BaAg2BSe4 (I-42m)

The starting structure is a calculated one from the Alexandria database (agm004774030).

r2SCAN: meta-GGA DFT (our DFT code), gave the structure
PBEsol: plane-wave DFT (our DFT code), relaxed for itself
SevenNet-0: machine-learned potential, relaxed for itself

Computing times, on virtual CPUs of a shared AMD EPYC server
Method | k-points | One run
r2SCAN (our DFT code) | 7×7×7 | 1.8 min on 1 CPU
r2SCAN (VASP) | 7×7×7 | not given
PBEsol (our DFT code) | 7×7×7 | 67 s on 1 CPU
r2SCAN+D3(BJ)+SOC (our DFT code) | 7×7×7 | 2 min on 2 CPUs
HSE06 (our DFT code) | 7×7×7 | 1.8 min on 8 CPUs
HISS (our DFT code) | 7×7×7 | 99 s on 8 CPUs
SevenNet-0 | n/a | under 1 s on 1 CPU
One run is the wall time to compute the 8-atom cell from scratch, at fixed geometry with those k-points, plus any analysis of its bands, orbitals and charges, which differs between methods.

The density of states is a broadened average over interpolated bands, and can be 20% or more from the value at the Fermi level itself.

data_BaAg2BSe4
_symmetry_space_group_name_H-M 'I-42m'
_symmetry_Int_Tables_number 121
_cell_length_a 6.872
_cell_length_b 6.872
_cell_length_c 7.984
_cell_angle_alpha 90
_cell_angle_beta 90
_cell_angle_gamma 90
loop_
_atom_site_label
_atom_site_fract_x
_atom_site_fract_y
_atom_site_fract_z
B1 0 0 0.5
Se1 0.1783 0.1783 0.3594
Ag1 0 0.5 0.25
Ba1 0 0 0

Formation energy (eV/atom): r2SCAN gives −0.742, PBEsol gives −0.622, SevenNet-0 gives −0.647
Volume per atom (Å³): r2SCAN gives 23.57, PBEsol gives 22.53, SevenNet-0 gives 25.05
Bulk modulus (GPa): SevenNet-0 gives 40
Density of states at E_F (states/eV per atom): r2SCAN gives 0.40, PBEsol gives 0.39

It has no band gap in r2SCAN, and the states at the Fermi level are mainly Se p. It has none in HSE06 or HISS either.

At 0 K, PBEsol finds no imaginary vibration at the zone centre.